Relaxed structures from a DFT study of Sn on S's site in WS2 (P63/mmc)

They can include metastable forms and reference structures, such as a clean host or a free molecule. Learned potentials proposed many of the starting structures, and made any amorphous part.

A periodic cell (S35SnW18, charge +2), relaxed in HSE06:
54
Lattice="9.5115 0 0 4.7557 8.2372 0 0 0 12.4942" pbc="T T T"
S 1.591 0.912 1.521
S 4.757 0.911 1.522
S 7.92 0.911 1.526
S 3.178 3.663 1.515
S 6.334 3.658 1.515
S 9.513 3.665 1.518
S 4.754 6.401 1.514
S 7.928 6.407 1.518
S 11.095 6.409 1.522
W 3.178 1.836 3.064
W 6.326 1.836 3.068
W 9.508 1.825 3.053
W 4.753 4.572 3.071
W 7.908 4.574 3.059
W 11.108 4.574 3.063
W 6.333 7.301 3.061
W 9.506 7.316 3.076
W 12.683 7.301 3.067
S 1.605 0.901 4.587
S 4.754 0.916 4.622
S 7.911 0.905 4.596
S 3.178 3.664 4.621
S 6.337 3.667 4.622
S 9.509 3.679 4.582
S 4.759 6.398 4.624
S 7.923 6.402 4.62
S 11.099 6.404 4.62
Sn 9.521 1.841 6.776
S 9.508 7.316 7.841
S 3.098 1.83 7.891
S 6.406 1.84 7.887
S 7.951 4.508 7.894
S 11.06 4.507 7.894
S 4.754 4.572 7.906
S 6.297 7.368 7.891
S 12.724 7.367 7.888
W 4.759 0.913 9.394
W 3.147 3.646 9.443
W 6.372 3.648 9.441
W 4.76 6.438 9.44
W 7.934 6.41 9.402
W 11.095 6.408 9.396
W 1.546 0.924 9.506
W 7.999 0.954 9.486
W 9.502 3.634 9.519
S 9.515 7.323 10.939
S 3.179 1.81 10.992
S 6.344 1.8 10.978
S 4.761 4.579 10.967
S 7.935 4.602 11.006
S 11.092 4.596 11
S 6.372 7.322 10.998
S 12.656 7.336 10.978
S 9.517 1.831 11.072

A periodic cell (S35SnW18, charge +1, net moment 1 μB), relaxed in HSE06:
54
Lattice="9.5115 0 0 4.7557 8.2372 0 0 0 12.4942" pbc="T T T"
S 1.59 0.913 1.523
S 4.755 0.911 1.524
S 7.922 0.912 1.523
S 3.176 3.664 1.524
S 6.339 3.662 1.521
S 9.514 3.663 1.524
S 4.758 6.403 1.52
S 7.929 6.405 1.525
S 11.094 6.405 1.525
W 3.174 1.832 3.068
W 6.328 1.832 3.067
W 9.507 1.823 3.062
W 4.755 4.574 3.074
W 7.916 4.572 3.069
W 11.102 4.572 3.071
W 6.337 7.308 3.067
W 9.508 7.316 3.078
W 12.68 7.306 3.066
S 1.597 0.907 4.599
S 4.757 0.917 4.622
S 7.912 0.905 4.598
S 3.179 3.663 4.623
S 6.338 3.662 4.623
S 9.511 3.662 4.602
S 4.758 6.403 4.623
S 7.926 6.405 4.624
S 11.101 6.406 4.623
Sn 9.503 1.791 7.007
S 9.508 7.315 7.836
S 3.142 1.841 7.859
S 6.363 1.834 7.851
S 7.952 4.514 7.869
S 11.08 4.516 7.869
S 4.759 4.577 7.878
S 6.311 7.377 7.869
S 12.698 7.36 7.861
W 4.759 0.915 9.391
W 6.367 3.642 9.413
W 3.162 3.65 9.421
W 4.756 6.439 9.406
W 7.935 6.406 9.386
W 11.097 6.402 9.385
W 7.927 0.948 9.453
W 1.6 0.957 9.469
W 9.525 3.62 9.475
S 4.768 4.587 10.94
S 9.508 7.311 10.927
S 3.192 1.823 10.982
S 6.326 1.818 10.972
S 9.509 1.813 11.005
S 7.939 4.588 10.969
S 11.093 4.584 10.973
S 6.358 7.319 10.962
S 12.664 7.318 10.956

A periodic cell (S35SnW18, net moment 2 μB), relaxed in HSE06:
54
Lattice="9.5115 0 0 4.7557 8.2372 0 0 0 12.4942" pbc="T T T"
S 1.588 0.914 1.534
S 4.757 0.91 1.535
S 7.927 0.913 1.535
S 3.176 3.66 1.534
S 6.341 3.657 1.532
S 9.515 3.659 1.533
S 4.757 6.403 1.532
S 7.928 6.404 1.535
S 11.097 6.406 1.535
W 3.172 1.827 3.081
W 6.334 1.827 3.081
W 9.509 1.824 3.08
W 4.756 4.572 3.082
W 7.92 4.57 3.079
W 11.099 4.571 3.081
W 6.337 7.312 3.079
W 9.509 7.315 3.088
W 12.681 7.31 3.081
S 1.593 0.909 4.622
S 4.757 0.914 4.634
S 7.922 0.909 4.625
S 3.178 3.661 4.633
S 6.34 3.661 4.633
S 9.513 3.663 4.619
S 4.759 6.401 4.634
S 7.927 6.403 4.632
S 11.1 6.404 4.633
Sn 9.511 1.826 7.176
S 3.134 1.823 7.881
S 6.375 1.831 7.878
S 7.935 4.547 7.888
S 11.075 4.543 7.885
S 4.753 4.572 7.894
S 6.323 7.337 7.887
S 9.51 7.317 7.874
S 12.701 7.344 7.881
W 4.762 0.92 9.416
W 3.159 3.652 9.429
W 6.357 3.652 9.431
W 4.758 6.423 9.431
W 7.929 6.406 9.424
W 11.104 6.406 9.418
W 1.58 0.909 9.468
W 7.955 0.929 9.463
W 9.506 3.661 9.474
S 3.18 1.823 10.983
S 6.338 1.82 10.982
S 9.517 1.829 10.997
S 4.756 4.574 10.963
S 7.919 4.585 10.991
S 11.102 4.583 10.986
S 6.349 7.309 10.989
S 9.516 7.321 10.957
S 12.673 7.318 10.983

A periodic cell (S35SnW18, charge -1, net moment 1 μB), relaxed in HSE06:
54
Lattice="9.5115 0 0 4.7557 8.2372 0 0 0 12.4942" pbc="T T T"
S 1.588 0.915 1.545
S 4.757 0.911 1.548
S 7.928 0.914 1.545
S 3.175 3.66 1.55
S 6.344 3.658 1.546
S 9.516 3.658 1.544
S 4.758 6.405 1.546
S 7.927 6.404 1.548
S 11.097 6.405 1.547
W 3.17 1.825 3.096
W 6.336 1.826 3.093
W 9.509 1.824 3.095
W 4.758 4.573 3.093
W 7.925 4.568 3.093
W 11.097 4.57 3.096
W 6.338 7.317 3.093
W 9.509 7.315 3.099
W 12.68 7.314 3.092
S 1.586 0.913 4.645
S 4.758 0.912 4.648
S 7.924 0.91 4.645
S 3.18 3.662 4.646
S 6.341 3.66 4.646
S 9.513 3.654 4.643
S 4.758 6.403 4.646
S 7.928 6.404 4.646
S 11.1 6.405 4.647
Sn 9.493 1.812 7.27
S 3.156 1.835 7.86
S 6.343 1.819 7.851
S 7.945 4.544 7.881
S 11.094 4.549 7.866
S 4.758 4.575 7.873
S 6.332 7.349 7.878
S 9.507 7.314 7.875
S 12.673 7.333 7.856
W 1.613 0.947 9.441
W 4.76 0.922 9.415
W 7.91 0.916 9.425
W 6.348 3.64 9.409
W 3.172 3.656 9.416
W 9.546 3.659 9.447
W 4.746 6.423 9.406
W 7.927 6.404 9.416
W 11.105 6.402 9.415
S 9.506 1.82 10.945
S 4.763 4.579 10.945
S 3.187 1.834 10.978
S 6.33 1.829 10.968
S 7.922 4.568 10.964
S 11.112 4.58 10.977
S 6.335 7.318 10.96
S 9.508 7.315 10.952
S 12.679 7.311 10.963

A periodic cell (S35SnW18, charge -2), relaxed in HSE06:
54
Lattice="9.5115 0 0 4.7557 8.2372 0 0 0 12.4942" pbc="T T T"
S 1.585 0.917 1.554
S 4.758 0.912 1.558
S 7.929 0.915 1.555
S 3.173 3.656 1.56
S 6.345 3.655 1.557
S 9.515 3.657 1.552
S 4.756 6.407 1.557
S 7.923 6.402 1.559
S 11.098 6.404 1.556
W 3.167 1.821 3.109
W 6.339 1.823 3.107
W 9.51 1.826 3.109
W 4.758 4.573 3.102
W 7.927 4.565 3.104
W 11.093 4.569 3.106
W 6.336 7.321 3.104
W 9.509 7.315 3.109
W 12.68 7.317 3.104
S 1.579 0.916 4.67
S 4.758 0.909 4.661
S 7.933 0.914 4.672
S 9.514 3.65 4.665
S 3.179 3.661 4.656
S 6.34 3.659 4.658
S 4.757 6.402 4.659
S 7.928 6.403 4.656
S 11.099 6.404 4.659
Sn 9.516 1.834 7.334
S 3.159 1.821 7.847
S 6.349 1.824 7.841
S 4.752 4.57 7.849
S 12.682 7.323 7.845
S 7.926 4.574 7.862
S 11.087 4.569 7.852
S 6.342 7.314 7.859
S 9.512 7.318 7.873
W 1.613 0.898 9.409
W 4.765 0.928 9.407
W 7.917 0.909 9.404
W 3.177 3.661 9.395
W 6.337 3.66 9.396
W 9.514 3.693 9.413
W 4.756 6.4 9.397
W 7.927 6.407 9.417
W 11.112 6.407 9.411
S 3.179 1.836 10.95
S 9.514 1.828 10.897
S 4.751 4.568 10.945
S 9.518 7.325 10.948
S 6.34 1.838 10.951
S 7.904 4.571 10.952
S 11.113 4.575 10.952
S 6.327 7.301 10.952
S 12.693 7.311 10.953

A periodic cell (S35SnW18), relaxed in HSE06:
54
Lattice="9.5115 0 0 4.7557 8.2372 0 0 0 12.4942" pbc="T T T"
S 1.589 0.916 1.528
S 4.755 0.912 1.529
S 7.924 0.914 1.527
S 3.175 3.666 1.531
S 6.341 3.664 1.527
S 9.515 3.662 1.53
S 4.758 6.406 1.526
S 7.929 6.406 1.53
S 11.094 6.406 1.531
W 3.172 1.831 3.074
W 6.331 1.831 3.071
W 9.508 1.824 3.072
W 4.756 4.576 3.078
W 7.92 4.572 3.075
W 11.099 4.573 3.078
W 6.339 7.314 3.072
W 9.508 7.317 3.082
W 12.679 7.311 3.071
S 1.595 0.91 4.611
S 4.757 0.917 4.627
S 7.913 0.908 4.608
S 3.179 3.664 4.629
S 6.34 3.663 4.628
S 9.511 3.659 4.614
S 4.758 6.407 4.628
S 7.927 6.406 4.629
S 11.101 6.408 4.629
Sn 9.471 1.776 7.163
S 6.332 1.826 7.845
S 3.161 1.853 7.86
S 7.962 4.506 7.881
S 11.099 4.522 7.866
S 4.762 4.582 7.877
S 9.505 7.313 7.854
S 6.321 7.393 7.877
S 12.669 7.352 7.853
W 4.757 0.92 9.408
W 7.892 0.941 9.432
W 6.355 3.63 9.411
W 3.172 3.657 9.426
W 4.743 6.445 9.399
W 7.931 6.403 9.393
W 11.098 6.398 9.398
W 1.626 0.999 9.463
W 9.573 3.609 9.468
S 4.773 4.598 10.938
S 6.346 7.33 10.95
S 9.501 7.303 10.936
S 3.2 1.833 10.994
S 6.317 1.827 10.974
S 9.5 1.805 10.983
S 7.944 4.571 10.957
S 11.102 4.584 10.981
S 12.667 7.313 10.951

A periodic cell (S35SnW18, charge +2), relaxed in DD-RSH-CAM:
54
Lattice="9.5115 0 0 4.7557 8.2372 0 0 0 12.4942" pbc="T T T"
S 1.592 0.912 1.52
S 4.758 0.912 1.522
S 7.921 0.911 1.525
S 3.179 3.663 1.514
S 6.335 3.658 1.514
S 9.514 3.666 1.518
S 4.754 6.401 1.514
S 7.928 6.407 1.517
S 11.096 6.409 1.522
W 3.178 1.836 3.066
W 6.325 1.837 3.071
W 9.508 1.825 3.055
W 4.753 4.572 3.072
W 7.908 4.574 3.061
W 11.108 4.574 3.065
W 6.333 7.301 3.063
W 9.506 7.316 3.078
W 12.684 7.301 3.07
S 1.606 0.901 4.591
S 4.754 0.917 4.626
S 7.911 0.905 4.599
S 3.179 3.665 4.625
S 6.337 3.667 4.626
S 9.509 3.679 4.585
S 4.76 6.398 4.628
S 7.923 6.403 4.624
S 11.1 6.404 4.625
Sn 9.522 1.841 6.781
S 9.507 7.315 7.837
S 3.099 1.829 7.888
S 6.405 1.84 7.883
S 7.95 4.508 7.889
S 11.059 4.507 7.891
S 4.753 4.571 7.902
S 6.297 7.366 7.887
S 12.723 7.366 7.884
W 4.759 0.912 9.392
W 3.146 3.645 9.442
W 6.372 3.648 9.439
W 4.76 6.438 9.438
W 7.934 6.41 9.4
W 11.095 6.408 9.394
W 1.547 0.921 9.502
W 7.999 0.953 9.482
W 9.5 3.638 9.518
S 9.515 7.323 10.939
S 3.178 1.808 10.992
S 6.345 1.799 10.978
S 4.761 4.579 10.967
S 7.934 4.603 11.007
S 11.092 4.596 11.002
S 6.372 7.321 10.999
S 12.655 7.336 10.978
S 9.517 1.831 11.069

A periodic cell (S35SnW18, charge +1, net moment 1 μB), relaxed in DD-RSH-CAM:
54
Lattice="9.5115 0 0 4.7557 8.2372 0 0 0 12.4942" pbc="T T T"
S 1.591 0.913 1.522
S 4.756 0.911 1.523
S 7.923 0.912 1.522
S 3.177 3.664 1.523
S 6.34 3.663 1.521
S 9.515 3.663 1.524
S 4.758 6.404 1.519
S 7.929 6.406 1.525
S 11.094 6.405 1.525
W 3.175 1.832 3.07
W 6.328 1.832 3.068
W 9.507 1.823 3.063
W 4.755 4.574 3.075
W 7.916 4.572 3.071
W 11.102 4.572 3.073
W 6.337 7.308 3.069
W 9.508 7.316 3.08
W 12.68 7.306 3.068
S 1.598 0.908 4.603
S 4.757 0.917 4.627
S 7.912 0.906 4.602
S 3.18 3.664 4.628
S 6.339 3.663 4.628
S 9.512 3.663 4.605
S 4.758 6.403 4.628
S 7.926 6.405 4.628
S 11.101 6.407 4.628
Sn 9.503 1.792 7.003
S 6.363 1.834 7.847
S 9.507 7.315 7.833
S 3.141 1.841 7.855
S 7.951 4.514 7.864
S 11.08 4.516 7.865
S 4.758 4.576 7.874
S 6.31 7.376 7.865
S 12.698 7.359 7.857
W 4.759 0.915 9.389
W 3.16 3.65 9.419
W 6.367 3.641 9.411
W 4.756 6.439 9.404
W 7.935 6.406 9.385
W 11.097 6.402 9.383
W 7.928 0.947 9.45
W 1.6 0.955 9.467
W 9.524 3.624 9.474
S 4.767 4.587 10.941
S 9.508 7.311 10.927
S 3.191 1.822 10.983
S 6.326 1.817 10.972
S 9.508 1.814 11.004
S 7.938 4.588 10.97
S 11.093 4.585 10.975
S 6.357 7.319 10.963
S 12.664 7.318 10.957

A periodic cell (S35SnW18, net moment 2 μB), relaxed in DD-RSH-CAM:
54
Lattice="9.5115 0 0 4.7557 8.2372 0 0 0 12.4942" pbc="T T T"
S 1.589 0.914 1.535
S 4.758 0.91 1.537
S 7.927 0.913 1.536
S 3.177 3.661 1.535
S 6.341 3.658 1.534
S 9.515 3.66 1.534
S 4.757 6.403 1.534
S 7.929 6.405 1.536
S 11.097 6.406 1.536
W 3.173 1.828 3.083
W 6.333 1.828 3.084
W 9.509 1.824 3.082
W 4.756 4.572 3.086
W 7.919 4.571 3.081
W 11.1 4.572 3.083
W 6.338 7.31 3.081
W 9.509 7.315 3.091
W 12.681 7.309 3.083
S 1.595 0.907 4.623
S 4.758 0.914 4.64
S 7.921 0.908 4.626
S 3.178 3.661 4.639
S 6.341 3.661 4.64
S 9.513 3.666 4.62
S 4.759 6.401 4.64
S 7.927 6.403 4.638
S 11.101 6.404 4.639
Sn 9.51 1.828 7.167
S 3.136 1.823 7.875
S 6.373 1.83 7.872
S 7.935 4.547 7.882
S 11.076 4.544 7.878
S 4.754 4.572 7.885
S 6.324 7.337 7.88
S 9.508 7.316 7.865
S 12.699 7.343 7.874
W 4.762 0.918 9.412
W 3.161 3.653 9.424
W 6.356 3.652 9.427
W 4.757 6.421 9.427
W 7.93 6.407 9.422
W 11.103 6.408 9.414
W 1.586 0.908 9.473
W 7.947 0.925 9.468
W 9.508 3.666 9.477
S 3.184 1.826 10.984
S 6.333 1.822 10.983
S 9.515 1.828 10.997
S 4.756 4.573 10.961
S 7.915 4.585 10.992
S 11.106 4.585 10.987
S 6.347 7.305 10.991
S 9.515 7.32 10.956
S 12.674 7.313 10.984

A periodic cell (S35SnW18, charge -1, net moment 1 μB), relaxed in DD-RSH-CAM:
54
Lattice="9.5115 0 0 4.7557 8.2372 0 0 0 12.4942" pbc="T T T"
S 1.588 0.915 1.543
S 4.757 0.911 1.546
S 7.928 0.914 1.543
S 3.176 3.661 1.547
S 6.344 3.659 1.544
S 9.516 3.659 1.542
S 4.759 6.405 1.543
S 7.928 6.405 1.546
S 11.097 6.405 1.545
W 3.171 1.827 3.095
W 6.336 1.827 3.092
W 9.509 1.824 3.094
W 4.758 4.573 3.094
W 7.924 4.569 3.092
W 11.098 4.571 3.094
W 6.339 7.315 3.092
W 9.51 7.315 3.099
W 12.681 7.312 3.09
S 1.589 0.911 4.642
S 4.759 0.913 4.649
S 7.922 0.909 4.641
S 3.179 3.662 4.649
S 6.342 3.661 4.649
S 9.514 3.658 4.639
S 4.759 6.404 4.649
S 7.929 6.404 4.648
S 11.101 6.405 4.649
Sn 9.489 1.806 7.264
S 6.34 1.818 7.85
S 3.157 1.836 7.859
S 7.945 4.545 7.878
S 11.095 4.549 7.865
S 4.759 4.575 7.87
S 6.332 7.35 7.875
S 9.506 7.314 7.87
S 12.671 7.331 7.854
W 1.616 0.947 9.447
W 4.759 0.921 9.415
W 7.901 0.912 9.432
W 6.349 3.64 9.409
W 3.177 3.658 9.417
W 4.747 6.423 9.407
W 7.928 6.405 9.416
W 11.103 6.402 9.415
W 9.546 3.662 9.452
S 9.504 1.819 10.95
S 4.764 4.58 10.948
S 3.189 1.836 10.981
S 6.325 1.831 10.972
S 7.92 4.57 10.967
S 11.114 4.58 10.98
S 6.334 7.315 10.964
S 9.507 7.314 10.954
S 12.679 7.305 10.967

A periodic cell (S35SnW18, charge -2), relaxed in DD-RSH-CAM:
54
Lattice="9.5115 0 0 4.7557 8.2372 0 0 0 12.4942" pbc="T T T"
S 9.515 3.658 1.549
S 1.586 0.916 1.55
S 4.758 0.912 1.554
S 7.929 0.915 1.551
S 3.174 3.658 1.556
S 6.344 3.656 1.554
S 4.757 6.406 1.554
S 7.925 6.403 1.554
S 11.099 6.405 1.552
W 3.168 1.823 3.105
W 6.339 1.824 3.104
W 9.51 1.825 3.106
W 4.758 4.573 3.101
W 7.926 4.566 3.102
W 11.094 4.569 3.103
W 6.337 7.319 3.102
W 9.51 7.315 3.107
W 12.68 7.316 3.101
S 1.581 0.915 4.664
S 4.758 0.91 4.66
S 7.931 0.914 4.667
S 3.179 3.661 4.657
S 6.341 3.66 4.659
S 9.514 3.652 4.66
S 4.758 6.403 4.659
S 7.929 6.404 4.655
S 11.099 6.404 4.658
Sn 9.515 1.833 7.338
S 3.162 1.82 7.847
S 6.346 1.823 7.842
S 12.679 7.322 7.846
S 4.752 4.57 7.851
S 7.926 4.576 7.862
S 11.088 4.571 7.852
S 6.344 7.314 7.859
S 9.511 7.318 7.872
W 1.617 0.897 9.414
W 4.764 0.925 9.41
W 7.912 0.905 9.41
W 3.176 3.66 9.397
W 6.338 3.659 9.398
W 9.515 3.697 9.418
W 4.756 6.402 9.399
W 7.928 6.407 9.419
W 11.11 6.408 9.413
S 9.514 1.828 10.901
S 4.751 4.568 10.945
S 3.181 1.837 10.955
S 6.336 1.839 10.957
S 7.902 4.572 10.957
S 11.115 4.576 10.957
S 6.327 7.299 10.957
S 9.518 7.324 10.953
S 12.692 7.307 10.959

A periodic cell (S35SnW18), relaxed in DD-RSH-CAM:
54
Lattice="9.5115 0 0 4.7557 8.2372 0 0 0 12.4942" pbc="T T T"
S 1.59 0.916 1.526
S 4.756 0.912 1.528
S 7.924 0.915 1.526
S 3.176 3.666 1.531
S 6.342 3.664 1.527
S 9.515 3.663 1.53
S 4.759 6.407 1.526
S 7.93 6.406 1.53
S 11.095 6.406 1.53
W 3.173 1.831 3.075
W 6.33 1.831 3.072
W 9.508 1.824 3.073
W 4.756 4.576 3.079
W 7.92 4.572 3.077
W 11.1 4.573 3.08
W 6.339 7.314 3.074
W 9.508 7.317 3.084
W 12.679 7.311 3.073
S 1.595 0.91 4.614
S 4.757 0.918 4.632
S 7.914 0.909 4.611
S 3.18 3.664 4.633
S 6.34 3.663 4.632
S 9.512 3.659 4.617
S 4.759 6.407 4.632
S 7.927 6.407 4.633
S 11.101 6.408 4.633
Sn 9.473 1.778 7.153
S 6.332 1.825 7.841
S 12.669 7.352 7.849
S 3.161 1.852 7.856
S 7.96 4.506 7.877
S 11.097 4.522 7.862
S 4.761 4.581 7.874
S 9.505 7.313 7.851
S 6.32 7.391 7.873
W 4.757 0.92 9.407
W 7.892 0.941 9.431
W 6.355 3.63 9.409
W 3.17 3.656 9.425
W 4.742 6.444 9.396
W 7.931 6.404 9.392
W 11.098 6.398 9.396
W 1.627 0.996 9.462
W 9.571 3.612 9.467
S 4.772 4.597 10.939
S 9.501 7.303 10.937
S 3.199 1.832 10.995
S 6.317 1.827 10.975
S 9.5 1.805 10.982
S 7.942 4.571 10.959
S 11.101 4.584 10.983
S 6.345 7.329 10.951
S 12.667 7.312 10.953
